Relaxed structures: TiO2

Films of TiO2 with (110) faces were cut to different thicknesses. Each has the bulk's composition, and bare surfaces. The in-plane lattice was held at the bulk's, and all atoms relaxed.

The (110) surface of TiO2 (P42/mnm), 6.5 Å film, relaxed in PBE (CP2K):
12
Lattice="2.9733 0 0 0 6.5715 0 0 0 18.7861" pbc="T T F"
O 1.487 0 6.387
Ti 0 0 7.446
O 0 2.037 7.641
O 0 4.535 7.641
Ti 1.487 3.286 8.026
O 1.487 0 8.976
O 1.487 3.286 9.81
Ti 1.487 0 10.76
O 0 1.249 11.145
O 0 5.322 11.145
Ti 0 3.286 11.34
O 1.487 3.286 12.399

The (110) surface of TiO2 (P42/mnm), 9.7 Å film, relaxed in PBE (CP2K):
18
Lattice="2.9733 0 0 0 6.5715 0 0 0 22.0326" pbc="T T F"
O 1.487 0 6.517
Ti 0 0 7.602
O 0 2.07 7.561
O 0 4.502 7.561
Ti 1.487 3.286 7.863
O 1.487 0 9.069
O 1.487 3.286 9.72
Ti 1.487 0 11.016
O 0 1.345 11.016
Ti 0 3.286 11.016
O 0 5.227 11.016
O 1.487 3.286 12.313
O 1.487 0 12.964
Ti 1.487 3.286 14.17
Ti 0 0 14.43
O 0 2.07 14.471
O 0 4.502 14.471
O 1.487 0 15.516

The (110) surface of TiO2 (P42/mnm), 13.0 Å film, relaxed in PBE (CP2K):
24
Lattice="2.9733 0 0 0 6.5715 0 0 0 25.2791" pbc="T T F"
O 1.487 0 6.295
Ti 0 0 7.36
O 0 2.047 7.497
O 0 4.524 7.497
Ti 1.487 3.286 7.861
O 1.487 0 8.872
O 1.487 3.286 9.663
Ti 1.487 0 10.689
O 0 1.286 10.931
O 0 5.285 10.931
Ti 0 3.286 11.12
O 1.487 3.286 12.25
O 1.487 0 13.029
Ti 0 0 14.159
O 0 2 14.348
O 0 4.572 14.348
Ti 1.487 3.286 14.59
O 1.487 0 15.616
O 1.487 3.286 16.407
Ti 1.487 0 17.418
O 0 1.239 17.782
O 0 5.333 17.782
Ti 0 3.286 17.919
O 1.487 3.286 18.984

The (110) surface of TiO2 (P42/mnm), 16.2 Å film, relaxed in PBE (CP2K):
30
Lattice="2.9733 0 0 0 6.5715 0 0 0 28.5256" pbc="T T F"
O 1.487 0 6.407
Ti 0 0 7.48
O 0 2.058 7.515
O 0 4.513 7.515
Ti 1.487 3.286 7.844
O 1.487 0 8.974
O 1.487 3.286 9.667
Ti 1.487 0 10.847
O 0 1.313 10.957
Ti 0 3.286 11.045
O 0 5.259 10.957
O 1.487 3.286 12.238
O 1.487 0 12.98
Ti 0 0 14.263
O 0 2.032 14.263
Ti 1.487 3.286 14.263
O 0 4.539 14.263
O 1.487 0 15.545
O 1.487 3.286 16.288
Ti 0 3.286 17.481
O 0 1.313 17.568
O 0 5.259 17.568
Ti 1.487 0 17.679
O 1.487 3.286 18.858
O 1.487 0 19.551
Ti 1.487 3.286 20.682
Ti 0 0 21.046
O 0 2.058 21.011
O 0 4.513 21.011
O 1.487 0 22.119
